Orthorhombic Ba4P2S from first principles

Ba4P2S was modelled from Ba4P2O (Cmce) by replacing O by S.

Our DFT code relaxed the cell in HSE06, with our DFT code's soft PAW datasets, plane waves to 420 eV, Gaussian smearing of 0.02 eV. A copy was also relaxed with r2SCAN (our DFT code) and the hybrid HISS+SOC (our DFT code).

Computing times, on virtual CPUs of a shared AMD EPYC server
Method | k-points | One run
HSE06 (our DFT code) | 4×4×4 | 76 s on 6 CPUs
r2SCAN (our DFT code) | 4×4×4 | 1.9 min on 1 CPU
r2SCAN+D3(BJ)-ATM (our DFT code) | 4×4×4 | 70 s on 1 CPU
HISS+SOC (our DFT code) | 2×2×2 | 2.5 min on 6 CPUs
One run is the wall time to compute the 14-atom cell from scratch, at fixed geometry with those k-points, plus any analysis of its bands, orbitals and charges, which differs between methods. Semilocal runs correct the energies, forces and stresses of HISS+SOC (our DFT code) for a coarse k-mesh, and a single run's time leaves them out.

A machine-learned potential finds that this structure, once disturbed, distorts and gains at least 117 meV per atom. The formation energy's elemental references include orthorhombic P and the S8 molecule. HISS is a doubly range-separated hybrid on PBE, with exact exchange only at middle range.

The crystal is orthorhombic (Cmce). Its primitive cell in extended XYZ format, in Å:
14
Lattice="-6.1048 -6.9213 0 9.2246 -0.2816 0 0 0 8.2238" pbc="T T T"
S 1.56 -3.601 4.112
S 0 0 0
P 3.729 -2.662 0.066
P -0.609 -4.541 8.158
P 7.056 -1.221 4.178
P -3.936 -5.982 4.046
Ba 3.114 -5.067 6.168
Ba 0.006 -2.136 2.056
Ba 1.566 -5.737 2.056
Ba 1.554 -1.466 6.168
Ba 4.36 -2.389 3.094
Ba -1.24 -4.814 5.129
Ba 6.425 -1.494 7.206
Ba -3.305 -5.709 1.017

Property | Method and value
Band gap (eV) | HSE06 gives 1.25, r2SCAN gives 1.06, HISS+SOC gives 1.49
Formation energy (eV/atom) | HSE06 gives −1.318, r2SCAN gives −1.413
Volume per atom (Å³) | HSE06 gives 38.51, r2SCAN gives 38.68, HISS+SOC gives 38.41
Harmonic-mean electron mass (m_e) | r2SCAN gives 0.272, HISS+SOC gives 0.266

In HSE06 the gap is direct. Local-orbital PBEsol in the program CP2K disagrees on the band gap, giving 0.56 eV. PBEsol+D3(BJ) in the program VASP disagrees on the band gap, giving 0.60 eV.

At 0 K, HSE06 finds it unstable, with imaginary vibration at the zone centre (down to 62i cm⁻¹).